Relaxed structures: Na2H3CO4F

Biaxial strain was applied to Na2H3CO4F in the (010) plane. Positive strain is tensile. The atoms and the rest of the lattice relaxed, so that the only stress is the imposed one.

Na2H3CO4F (P21/m), relaxed in r2SCAN (VASP):
{"group": "P2_1/m", "cell": {"a": 5.019, "b": 6.189, "c": 7.105, "beta": 106.81}, "sites": [["C", "2e", 0.3095, 0.75, 0.3755], ["F", "2e", 0.4912, 0.75, 0.9835], ["H", "2e", 0.2512, 0.25, 0.3638], ["H", "2e", 0.2597, 0.25, 0.1436], ["H", "2e", 0.2658, 0.75, 0.0965], ["Na", "4f", 0.2211, 0.0021, 0.7684], ["O", "2e", 0.1325, 0.25, 0.2251], ["O", "2e", 0.1427, 0.75, 0.1857], ["O", "2e", 0.1837, 0.75, 0.5043], ["O", "2e", 0.4306, 0.25, 0.599]]}

Na2H3CO4F (P21/m), relaxed in PBEsol (Quantum ESPRESSO):
{"group": "P2_1/m", "cell": {"a": 5.016, "b": 6.3, "c": 7.098, "beta": 105.69}, "sites": [["C", "2e", 0.3159, 0.75, 0.3738], ["F", "2e", 0.4862, 0.75, 0.9788], ["H", "2e", 0.2591, 0.25, 0.3703], ["H", "2e", 0.2729, 0.25, 0.1488], ["H", "2e", 0.2855, 0.75, 0.0954], ["Na", "4f", 0.2079, 0, 0.7643], ["O", "2e", 0.1421, 0.25, 0.2306], ["O", "2e", 0.1559, 0.75, 0.1861], ["O", "2e", 0.1877, 0.75, 0.5028], ["O", "2e", 0.4239, 0.25, 0.5997]]}

Na2H3CO4F (P21/m), -2% biaxial strain in the (010) plane, relaxed in r2SCAN (VASP):
{"group": "P2_1/m", "cell": {"a": 4.919, "b": 6.264, "c": 6.963, "beta": 106.79}, "sites": [["C", "2e", 0.3142, 0.75, 0.3809], ["F", "2e", 0.4908, 0.75, 0.9857], ["H", "2e", 0.2448, 0.25, 0.361], ["H", "2e", 0.2619, 0.75, 0.0958], ["H", "2e", 0.2649, 0.25, 0.1391], ["Na", "4f", 0.2202, 0.0029, 0.7713], ["O", "2e", 0.1293, 0.25, 0.218], ["O", "2e", 0.1394, 0.75, 0.1892], ["O", "2e", 0.192, 0.75, 0.5154], ["O", "2e", 0.4216, 0.25, 0.5971]]}

Na2H3CO4F (P21/m), -2% biaxial strain in the (010) plane, relaxed in PBEsol (Quantum ESPRESSO):
{"group": "P2_1/m", "cell": {"a": 4.916, "b": 6.38, "c": 6.956, "beta": 105.7}, "sites": [["C", "2e", 0.3218, 0.75, 0.3828], ["F", "2e", 0.4895, 0.75, 0.9848], ["H", "2e", 0.2479, 0.25, 0.3648], ["H", "2e", 0.2736, 0.25, 0.1416], ["H", "2e", 0.2801, 0.75, 0.0984], ["Na", "4f", 0.2125, 0.001, 0.7708], ["O", "2e", 0.1342, 0.25, 0.2205], ["O", "2e", 0.1517, 0.75, 0.1931], ["O", "2e", 0.1988, 0.75, 0.5182], ["O", "2e", 0.4141, 0.25, 0.596]]}

Na2H3CO4F (P21/m), -1% biaxial strain in the (010) plane, relaxed in r2SCAN (VASP):
{"group": "P2_1/m", "cell": {"a": 4.969, "b": 6.231, "c": 7.034, "beta": 106.79}, "sites": [["C", "2e", 0.3133, 0.75, 0.3793], ["F", "2e", 0.4914, 0.75, 0.9851], ["H", "2e", 0.2476, 0.25, 0.3619], ["H", "2e", 0.2631, 0.25, 0.141], ["H", "2e", 0.2642, 0.75, 0.0973], ["Na", "4f", 0.2203, 0.0015, 0.7708], ["O", "2e", 0.1312, 0.25, 0.2208], ["O", "2e", 0.1416, 0.75, 0.1887], ["O", "2e", 0.1901, 0.75, 0.5114], ["O", "2e", 0.4249, 0.25, 0.5977]]}

Na2H3CO4F (P21/m), -1% biaxial strain in the (010) plane, relaxed in PBEsol (Quantum ESPRESSO):
{"group": "P2_1/m", "cell": {"a": 4.966, "b": 6.344, "c": 7.027, "beta": 105.7}, "sites": [["C", "2e", 0.3226, 0.75, 0.3826], ["F", "2e", 0.4901, 0.75, 0.9853], ["H", "2e", 0.2502, 0.25, 0.3645], ["H", "2e", 0.272, 0.25, 0.1427], ["H", "2e", 0.284, 0.75, 0.101], ["Na", "4f", 0.2118, 0.0007, 0.7698], ["O", "2e", 0.1358, 0.25, 0.2222], ["O", "2e", 0.156, 0.75, 0.1941], ["O", "2e", 0.1986, 0.75, 0.5156], ["O", "2e", 0.4155, 0.25, 0.5949]]}

Na2H3CO4F (P21/m), +1% biaxial strain in the (010) plane, relaxed in r2SCAN (VASP):
{"group": "P2_1/m", "cell": {"a": 5.069, "b": 6.159, "c": 7.176, "beta": 106.79}, "sites": [["C", "2e", 0.3092, 0.75, 0.3753], ["F", "2e", 0.492, 0.75, 0.9836], ["H", "2e", 0.2507, 0.25, 0.3638], ["H", "2e", 0.256, 0.25, 0.1453], ["H", "2e", 0.267, 0.75, 0.0989], ["Na", "4f", 0.2236, 0.0029, 0.7684], ["O", "2e", 0.1316, 0.25, 0.227], ["O", "2e", 0.1449, 0.75, 0.1868], ["O", "2e", 0.1833, 0.75, 0.5022], ["O", "2e", 0.4332, 0.25, 0.5987]]}

Na2H3CO4F (P21/m), +1% biaxial strain in the (010) plane, relaxed in PBEsol (Quantum ESPRESSO):
{"group": "P2_1/m", "cell": {"a": 5.066, "b": 6.275, "c": 7.169, "beta": 105.7}, "sites": [["C", "2e", 0.3179, 0.75, 0.3751], ["F", "2e", 0.4874, 0.75, 0.9804], ["H", "2e", 0.2585, 0.25, 0.3692], ["H", "2e", 0.2694, 0.25, 0.1494], ["H", "2e", 0.2885, 0.75, 0.0992], ["Na", "4f", 0.2105, 0.5003, 0.7645], ["O", "2e", 0.1413, 0.25, 0.2313], ["O", "2e", 0.1604, 0.75, 0.1887], ["O", "2e", 0.1898, 0.75, 0.5023], ["O", "2e", 0.4242, 0.25, 0.598]]}

Na2H3CO4F (P21/m), +2% biaxial strain in the (010) plane, relaxed in r2SCAN (VASP):
{"group": "P2_1/m", "cell": {"a": 5.119, "b": 6.135, "c": 7.247, "beta": 106.79}, "sites": [["C", "2e", 0.3088, 0.75, 0.3731], ["F", "2e", 0.491, 0.75, 0.9819], ["H", "2e", 0.253, 0.25, 0.3658], ["H", "2e", 0.2547, 0.25, 0.1487], ["H", "2e", 0.2694, 0.75, 0.0994], ["Na", "4f", 0.2223, 0.0027, 0.7674], ["O", "2e", 0.1333, 0.25, 0.2309], ["O", "2e", 0.1476, 0.75, 0.1858], ["O", "2e", 0.1823, 0.75, 0.4977], ["O", "2e", 0.4358, 0.25, 0.6]]}

Na2H3CO4F (P21/m), +2% biaxial strain in the (010) plane, relaxed in PBEsol (Quantum ESPRESSO):
{"group": "P2_1/m", "cell": {"a": 5.117, "b": 6.245, "c": 7.24, "beta": 105.7}, "sites": [["C", "2e", 0.316, 0.75, 0.371], ["F", "2e", 0.4841, 0.75, 0.9771], ["H", "2e", 0.2629, 0.25, 0.3728], ["H", "2e", 0.2693, 0.25, 0.1541], ["H", "2e", 0.2904, 0.75, 0.0978], ["Na", "4f", 0.2091, 0.5008, 0.7621], ["O", "2e", 0.1447, 0.25, 0.2368], ["O", "2e", 0.1624, 0.75, 0.1859], ["O", "2e", 0.1866, 0.75, 0.4957], ["O", "2e", 0.4282, 0.25, 0.6003]]}

Na2H3CO4F (P21/m), +2% biaxial strain in the (010) plane, other dimensions held, relaxed in r2SCAN (VASP):
{"group": "P2_1/m", "cell": {"a": 5.119, "b": 6.191, "c": 7.247, "beta": 106.79}, "sites": [["C", "2e", 0.3114, 0.75, 0.3748], ["F", "2e", 0.4915, 0.75, 0.9827], ["H", "2e", 0.251, 0.25, 0.365], ["H", "2e", 0.2541, 0.25, 0.1483], ["H", "2e", 0.2699, 0.75, 0.1008], ["Na", "4f", 0.223, 0.0022, 0.7679], ["O", "2e", 0.132, 0.25, 0.2299], ["O", "2e", 0.1489, 0.75, 0.1878], ["O", "2e", 0.1865, 0.75, 0.5003], ["O", "2e", 0.4333, 0.25, 0.5994]]}

Na2H3CO4F (P21/m), +2% biaxial strain in the (010) plane, other dimensions held, relaxed in PBEsol (Quantum ESPRESSO):
{"group": "P2_1/m", "cell": {"a": 5.117, "b": 6.3, "c": 7.24, "beta": 105.7}, "sites": [["C", "2e", 0.3189, 0.75, 0.3734], ["F", "2e", 0.4849, 0.75, 0.9784], ["H", "2e", 0.2602, 0.25, 0.3711], ["H", "2e", 0.2683, 0.25, 0.153], ["H", "2e", 0.291, 0.75, 0.0999], ["Na", "4f", 0.21, 0.5011, 0.763], ["O", "2e", 0.1428, 0.25, 0.2349], ["O", "2e", 0.164, 0.75, 0.1885], ["O", "2e", 0.1911, 0.75, 0.4988], ["O", "2e", 0.4253, 0.25, 0.5991]]}
